Relaxed structures: In4AsSb3

One point defect at a time was put into In4AsSb3: As vacancy; Sb vacancy (site 1 of 2); In-on-Sb antisite (site 1 of 2). The perfect cell has 32 atoms. Its lattice was held, and the atoms relaxed.

A neutral As vacancy in In4AsSb3 (P-4m2), 32-atom cell, relaxed in PBE (VASP):
{"group": "C2", "cell": {"a": 13.095, "b": 13.095, "c": 14.537, "beta": 116.77}, "sites": [["As", "2a", 0, 0.5029, 0], ["As", "4c", 0.2444, 0.7547, 0.0074], ["In", "4c", 0.0512, 0.8785, 0.9195], ["In", "4c", 0.0565, 0.1204, 0.3683], ["In", "4c", 0.0633, 0.6229, 0.3722], ["In", "4c", 0.068, 0.3762, 0.8913], ["In", "4c", 0.1831, 0.8762, 0.6357], ["In", "4c", 0.1907, 0.6167, 0.1209], ["In", "4c", 0.1957, 0.3698, 0.6262], ["In", "4c", 0.227, 0.1548, 0.1363], ["Sb", "2b", 0, 0.2481, 0.5], ["Sb", "2b", 0, 0.7474, 0.5], ["Sb", "4c", 0.1169, 0.9877, 0.7727], ["Sb", "4c", 0.1181, 0.7461, 0.2382], ["Sb", "4c", 0.1206, 0.2516, 0.2433], ["Sb", "4c", 0.1264, 0.4939, 0.7537], ["Sb", "4c", 0.2452, 0.9978, 0.503]]}

A neutral Sb vacancy (site 1 of 2) in In4AsSb3 (P-4m2), 32-atom cell, relaxed in PBE (VASP):
{"group": "C2", "cell": {"a": 13.095, "b": 13.095, "c": 14.537, "beta": 116.77}, "sites": [["As", "2b", 0, 0.0048, 0.5], ["As", "2b", 0, 0.5034, 0.5], ["As", "4c", 0.2432, 0.2533, 0.4953], ["In", "4c", 0.0565, 0.3756, 0.3811], ["In", "4c", 0.0641, 0.1348, 0.8623], ["In", "4c", 0.0764, 0.6032, 0.8483], ["In", "4c", 0.0768, 0.8818, 0.391], ["In", "4c", 0.1312, 0.8665, 0.0934], ["In", "4c", 0.179, 0.1329, 0.614], ["In", "4c", 0.1838, 0.3764, 0.1243], ["In", "4c", 0.1839, 0.6261, 0.6132], ["Sb", "2a", 0, 0.2462, 0], ["Sb", "4c", 0.1203, 0.7586, 0.7375], ["Sb", "4c", 0.1253, 0.0031, 0.2521], ["Sb", "4c", 0.1326, 0.5007, 0.2606], ["Sb", "4c", 0.1488, 0.2654, 0.7565], ["Sb", "4c", 0.2393, 0.9979, 0.9956]]}

A neutral In-on-Sb antisite (site 1 of 2) in In4AsSb3 (P-4m2), 32-atom cell, relaxed in PBE (VASP):
{"group": "I-4m2", "cell": {"a": 9.26, "c": 25.958}, "sites": [["As", "2c", 0, 0.5, 0.25], ["As", "2d", 0, 0.5, 0.75], ["As", "4e", 0, 0, 0.247], ["In", "2a", 0, 0, 0], ["In", "8i", 0, 0.2462, 0.9321], ["In", "8i", 0, 0.2467, 0.696], ["In", "8i", 0, 0.2504, 0.4358], ["In", "8i", 0, 0.2527, 0.1929], ["Sb", "2b", 0, 0, 0.5], ["Sb", "4f", 0, 0.5, 0.5012], ["Sb", "16j", 0.247, 0.2475, 0.63]]}
